Relaxed structures: Y2ScInN4

In Y2ScInN4, every Sc atom was replaced by Al or Ga. Each began in the structure of Y2ScInN4, and the atoms and the lattice relaxed within its symmetry.

Y2GaInN4 (Cm), held on the lattice of Y2ScInN4, relaxed in PBE (VASP):
{"group": "Cm", "cell": {"a": 11.148, "b": 3.38, "c": 5.839, "beta": 99.24}, "sites": [["Ga", "2a", 0.258, 0.5, 0.2068], ["In", "2a", 0.4939, 0, 0.4921], ["N", "2a", 0.1151, 0, 0.386], ["N", "2a", 0.1349, 0.5, 0.9095], ["N", "2a", 0.3628, 0, 0.1398], ["N", "2a", 0.3784, 0.5, 0.6309], ["Y", "2a", 0.0079, 0, 0.0144], ["Y", "2a", 0.2491, 0, 0.7205]]}
